Crystal record: Ag4Zn2Si2Se5S3 (P1)

Ag4Zn2Si2Se5S3 was derived from Ag2ZnSiS4 (Pc) by replacing 62.5% of the S by Se in an ordered pattern.

Method
Structure relaxed by PBEsol in a DFT program. Also run on that structure: the hybrid HSE06. Relaxed separately: the machine-learned potential PET-OMAD-S.

Computing times, on virtual CPUs of a shared AMD EPYC server
Method | k-points | One run
PBEsol | 5×4×3 | 3.2 min on 1 CPU
r2SCAN | 5×4×3 | 1.9 min on 2 CPUs
HSE06 | 3×2×2 | 2.1 min on 2 CPUs
DD-r2SCANH | 3×2×2 | 2 min on 2 CPUs
PET-OMAD-S | n/a | under 1 s on 1 CPU
One run is the wall time to compute the 16-atom cell from scratch, at fixed geometry with those k-points, plus any analysis of its bands, orbitals and charges, which differs between methods. One run of DD-r2SCANH leaves out the run for its permittivity.

The formation energy's elemental references include the S8 molecule.

Structure
Triclinic, P1 (No. 1), with a = 6.537 Å, b = 6.744 Å, c = 8.049 Å, α = 90.4°, β = 90.2°, γ = 90.2°
Si (0.997, 0.183, 0.496), (0.496, 0.824, 0.997)
S (0.668, 0.207, 0.482), (0.168, 0.811, 0.981), (0.603, 0.127, 0.006)
Se (0.133, 0.322, 0.263), (0.631, 0.676, 0.766), (0.109, 0.863, 0.500), (0.103, 0.335, 0.737), (0.599, 0.664, 0.233)
Zn (0.507, 0.307, 0.239), (0.006, 0.686, 0.747)
Ag (0.982, 0.133, 0.006), (0.506, 0.876, 0.508), (0.498, 0.303, 0.747), (0.990, 0.683, 0.228)

Properties
Method | Band gap (eV) | Formation energy (eV/atom) | Volume per atom (Å³) | Bulk modulus (GPa)
PBEsol | 1.12 | −0.416 | 22.18 | 63
HSE06 | 2.34 | n/a | n/a | n/a
PET-OMAD-S | n/a | −0.416 | 22.19 | 60

In PBEsol the gap is indirect; the valence edge is mainly Se p and Ag d.

Stability
At 0 K, PBEsol finds no imaginary vibration at the zone centre.